Tetragonal YScAu from first principles

YScAu was built from YScAg (I4mm) by replacing Ag by Au.

We optimised the atoms and lattice with plane-wave r2SCAN in our DFT code, keeping the symmetry. For comparison we relaxed it with the hybrid HSE06 (our DFT code).

Computing times, on virtual CPUs of a shared AMD EPYC server
Method | k-points | One run
r2SCAN (our DFT code) | 10×10×10 | 57 s on 1 CPU
LAK (VASP) | 10×10×10 | not given
OFR2 (VASP) | 10×10×10 | not given
HSE06 (our DFT code) | 8×8×8 | 52 s on 4 CPUs
HSEsol (our DFT code) | 8×8×8 | 81 s on 4 CPUs
One run is the wall time to compute the 3-atom cell from scratch, at fixed geometry with those k-points, plus any analysis of its bands, orbitals and charges, which differs between methods.

The plasma energy is the unscreened one, from the bands' slopes on the Fermi surface, which was sampled on a fine grid of its own, and not on the k-mesh. It is not the plasmon's energy, which is shifted by transitions between bands. Among metals that have been measured, Drude fits to optical data mostly come within 10% of such values for simple and noble metals. They are up to about 40% lower for transition metals and their compounds, and lower still for strongly correlated ones. The mean over directions is a root mean square. Spin-orbit coupling can matter with Au: in tests on metals with 5d elements, it lowered the plasma energy by 5% typically and 17% at most. The product ρλ of resistivity and mean free path follows from the Fermi surface alone, which was sampled on a fine grid of its own, and not on the k-mesh. It assumes one mean free path λ for all electrons, and gives neither ρ nor λ by itself. The smaller it is, the less resistivity a thin film's or wire's surfaces add. As a guide to real films it is rough: among metals that have been measured, fits to resistivity against thickness match it for some, and are larger for most, at times tenfold. The mean over directions is a harmonic one. Spin-orbit coupling can matter with Au: in tests on W and Pt, it raised ρλ by 10 to 25%. HSE06 tends to make a metal's bands too wide and its moments too large, so a GGA is often nearer to measurement.

Method | Formation energy (eV/atom) | Volume per atom (Å³) | Drude plasma energy (mean over directions), in eV | Resistivity times mean free path, ρλ (mean over directions), in 10⁻¹⁶ Ω m²
r2SCAN | −0.566 | 24.27 | 3.25 | 16.2
HSE06 | −0.552 | 24.60 | n/a | n/a

It has no band gap in r2SCAN, and the states at the Fermi level are mainly Y d and Sc d. It has none in HSE06 or HSEsol either. PBEsol in our DFT code disagrees on the resistivity times mean free path, ρλ (mean over directions), giving 12.0 × 10⁻¹⁶ Ω m².

At 0 K, PBEsol in our DFT code finds an imaginary vibration in a supercell of 192 atoms, which may only come from too few k-points, though PBEsol in the program VASP finds no imaginary vibration at the zone centre.

The crystal is tetragonal (I4mm). Its primitive cell in POSCAR format:
YScAu
1.0
0 -3.4461 0
-3.4461 0 0
1.723 -1.723 -6.1313
Sc Y Au
1 1 1
Direct
0.2906 0.7094 0.4188
0.0078 0.9922 0.9844
0.6711 0.3289 0.6578